Crystal record: ScY2AlO6 (R3)

This crystal was modelled from ScIn2AlO6 (R3; itself made from In2O3 by substitution) by replacing In by Y.

We optimised the atoms and lattice with plane-wave PBE in our DFT code, keeping the symmetry. We then ran the hybrid HSE03 (VASP) on the result. For comparison we relaxed it with the machine-learned potential SevenNet-l3i5.

Computing times, on virtual CPUs of a shared Intel Xeon (Granite Rapids) server
Method | k-points | One run
PBE (our DFT code) | 6×6×6 | 72 s on 1 CPU
r2SCAN (our DFT code) | 6×6×6 | 48 s on 1 CPU
HSE03 (VASP) | 3×3×3 | not given
SevenNet-l3i5 | n/a | 1 s on 1 CPU
One run is the wall time to compute the 10-atom cell from scratch, at fixed geometry with those k-points, plus any analysis of its bands, orbitals and charges, which differs between methods.

The HSE03 k-mesh misses a band edge, which was reached by a step of 0.16 eV along the PBE bands. In PBE, the conduction edge lies off the points of symmetry and was only roughly located, which at times puts the electron mass 10% or more off.

Property | Method and value
Band gap (eV) | PBE gives 4.41, HSE03 gives 5.91
Formation energy (eV/atom) | PBE gives −3.284, SevenNet-l3i5 gives −3.286
Volume per atom (Å³) | PBE gives 12.38, SevenNet-l3i5 gives 12.46
Bulk modulus (GPa) | PBE gives 158, SevenNet-l3i5 gives 156
Harmonic-mean electron mass (m_e) | PBE gives 2.083
Shear modulus (GPa) | PBE gives 71, SevenNet-l3i5 gives 68

In PBE the gap is indirect; the valence edge is mainly O p; the conduction edge is mainly Sc d and Y d.

At 0 K, PBE finds no imaginary vibration at the zone centre.

The crystal is trigonal (R3). Its primitive cell in extended XYZ format, in Å:
10
Lattice="2.7409 1.5824 4.7572 -2.7409 1.5824 4.7572 0 -3.1649 4.7572" pbc="T T T"
O -2.056 -0.263 5.869
O 0.8 1.912 5.869
O 1.255 -1.649 5.869
O 1.726 0.099 8.334
O -0.949 1.445 8.334
O -0.777 -1.544 8.334
Al 0 0 9.281
Sc 0 0 12.264
Y 0 0 5.174
Y 0 0 2.029

Y has 6 O at 2.17 to 2.40 Å; Sc has 6 O at 2.13 to 2.21 Å; Al has 6 O at 1.97 to 2.01 Å.